Relaxed structures: In4HgSeTe2

One point defect at a time was put into In4HgSeTe2: Se vacancy; In vacancy (next to 1 Hg, 2 Se and 3 Te). The perfect cell has 32 atoms. Its lattice was held, and the atoms relaxed.

A neutral Se vacancy in In4HgSeTe2 (P2/m), 32-atom cell, relaxed in r2SCAN:
{"group": "C2/m", "cell": {"a": 17.209, "b": 8.708, "c": 12.127, "beta": 93.05}, "sites": [["Hg", "8j", 0.1264, 0.2536, 0.2448], ["In", "4i", 0.0064, 0, 0.2581], ["In", "4i", 0.0065, 0.5, 0.2611], ["In", "4i", 0.246, 0, 0.2439], ["In", "4i", 0.2494, 0.5, 0.2415], ["In", "8j", 0.1163, 0.2508, 0.49], ["In", "8j", 0.1315, 0.2504, 0.0027], ["Se", "2d", 0, 0.5, 0.5], ["Se", "4i", 0.2487, 0, 0.0002], ["Te", "2a", 0, 0, 0], ["Te", "2b", 0, 0.5, 0], ["Te", "4i", 0.2416, 0.5, 0.4973], ["Te", "8j", 0.124, 0.2525, 0.7499]]}

A neutral Se vacancy in In4HgSeTe2 (P2/m), 32-atom cell, relaxed in PBEsol:
{"group": "C2/m", "cell": {"a": 17.05, "b": 8.573, "c": 11.99, "beta": 93.24}, "sites": [["Hg", "8j", 0.1272, 0.2539, 0.245], ["In", "4i", 0.0076, 0.5, 0.2615], ["In", "4i", 0.0077, 0, 0.2637], ["In", "4i", 0.246, 0, 0.2453], ["In", "4i", 0.2499, 0.5, 0.2414], ["In", "8j", 0.1142, 0.2424, 0.49], ["In", "8j", 0.1315, 0.2495, 0.0025], ["Se", "2d", 0, 0.5, 0.5], ["Se", "4i", 0.2489, 0, 0.0002], ["Te", "2a", 0, 0, 0], ["Te", "2b", 0, 0.5, 0], ["Te", "4i", 0.2407, 0.5, 0.4957], ["Te", "8j", 0.1232, 0.2526, 0.7495]]}

A neutral In vacancy (next to 1 Hg, 2 Se and 3 Te) in In4HgSeTe2 (P2/m), 32-atom cell, relaxed in r2SCAN:
31
Lattice="0 -8.7082 0 4.7076 4.3541 7.2025 -9.7844 0 7.1651" pbc="T T T"
Hg 0.003 -4.354 0.014
In 1.058 -6.547 1.815
In -2.355 -4.354 1.816
In 1.058 -2.162 1.815
Se -1.312 -6.381 3.483
Se -1.312 -2.327 3.483
Te -4.898 -4.354 3.613
Te -4.865 0 3.596
Te 2.353 0 3.609
In -0.228 -4.354 5.251
In -3.446 -6.571 5.352
In -3.446 -2.137 5.352
Te -6.046 -6.551 7.2
Hg -2.512 -4.354 7.196
Hg 4.699 -4.354 7.205
Te -6.046 -2.157 7.2
Te 1.004 -2.144 7.174
Hg -2.574 0 7.228
Te 1.004 2.144 7.174
In 2.26 -4.354 8.858
In -4.818 -4.354 9.048
In -1.485 -2.162 9.028
In -1.485 2.162 9.028
In -4.986 0 9.151
Te -7.4 -4.354 10.767
Se -3.801 -2.153 10.792
Se -3.801 2.153 10.792
In -2.741 -4.354 12.585
In -6.181 -2.16 12.59
In -2.737 0 12.566
In -6.181 2.16 12.59

A neutral In vacancy (next to 1 Hg, 2 Se and 3 Te) in In4HgSeTe2 (P2/m), 32-atom cell, relaxed in PBEsol:
31
Lattice="0 -8.573 0 4.6527 4.2865 7.1434 -9.6614 0 7.1005" pbc="T T T"
Hg 0.003 -4.286 0.022
In 1.062 -6.45 1.785
In -2.32 -4.286 1.816
In 1.062 -2.123 1.785
Se -1.289 -6.32 3.449
Se -1.289 -2.253 3.449
Te -4.837 -4.286 3.578
Te -4.816 0 3.561
Te 2.299 0 3.606
In -0.22 -4.286 5.215
In -3.406 -6.468 5.31
In -3.406 -2.105 5.31
Te -5.973 -6.444 7.13
Hg -2.487 -4.286 7.127
Te -5.973 -2.129 7.13
Te 0.992 -2.096 7.106
Te 0.992 2.096 7.106
Hg 4.651 4.286 7.144
Hg -2.544 0 7.17
In 2.246 -4.286 8.805
In -1.465 -2.13 8.935
In -1.465 2.13 8.935
In -4.757 -4.286 8.972
In -4.919 0 9.086
Te -7.306 -4.286 10.666
Se -3.751 -2.137 10.703
Se -3.751 2.137 10.703
In -2.704 -4.286 12.462
In -6.088 -2.131 12.489
In -2.705 0 12.459
In -6.088 2.131 12.489
